CaLaAgS2Se (Cmcm)

CaLaAgS2Se was built from BaLaAgS2Se (Cmcm) by replacing Ba by Pb, then replacing Pb by Ca.

Structure relaxed by HSE06 in the program VASP. Also run on that structure: G0W0@r2SCAN (VASP). Relaxed separately: r2SCAN (VASP).

Computing times, on virtual CPUs of a shared AMD EPYC server
Method | k-points | One run
HSE06 (VASP) | 3×3×1 | 6.6 min on 8 CPUs
r2SCAN (VASP) | 7×7×3 | 3.6 min on 16 CPUs
OFR2 (VASP) | 7×7×3 | 3.8 min on 6 CPUs
G0W0@r2SCAN (VASP) | 4×4×1 | 49 min on 16 CPUs
evGW@r2SCAN (VASP) | 3×3×1 | 38 min on 16 CPUs
One run is the wall time to compute the 12-atom cell from scratch, at fixed geometry with those k-points, plus any analysis of its bands, orbitals and charges, which differs between methods. Semilocal runs correct the energies, forces and stresses of HSE06 (VASP) for a coarse k-mesh, and a single run's time leaves them out.

The G0W0@r2SCAN gap is rough, as its basis and k-mesh aren't fully converged. The formation energy's elemental references include the S8 molecule. The HSE06 k-mesh is coarse, which can put its gap about 0.1 eV off.

The crystal is orthorhombic (Cmcm). Its primitive cell in fractional coordinates:
a, b, c = 6.973, 6.973, 11.169 Å; α, β, γ = 90°, 90°, 146.04°
S 0.6373 0.3627 0.0802
S 0.3627 0.6373 0.9198
S 0.3627 0.6373 0.5802
S 0.6373 0.3627 0.4198
Se 0.8902 0.1098 0.25
Se 0.1098 0.8902 0.75
Ag 0.5148 0.4852 0.25
Ag 0.4852 0.5148 0.75
Ca 0.2274 0.7726 0.25
Ca 0.7726 0.2274 0.75
La 0 0 0
La 0 0 0.5

Ca has 4 S at 3.03 and 2 Se at 2.98 Å.

Method | Band gap (eV) | Formation energy (eV/atom) | Volume per atom (Å³) | Harmonic-mean electron mass (m_e)
HSE06 | 2.58 | −1.709 | 25.28 | n/a
G0W0@r2SCAN | 2.85 | n/a | n/a | n/a
r2SCAN | 2.08 | −1.781 | 25.24 | 1.000

In HSE06 the gap is nearly direct; the valence edge is mainly S p, Se p and Ag d. evGW@r2SCAN tends to overestimate gaps. The self-consistent evGW@r2SCAN in the program VASP gives a band gap of 3.37 eV.

At 0 K, the machine-learned potential MACE-MPA-0 finds a vibration that is very soft or unstable.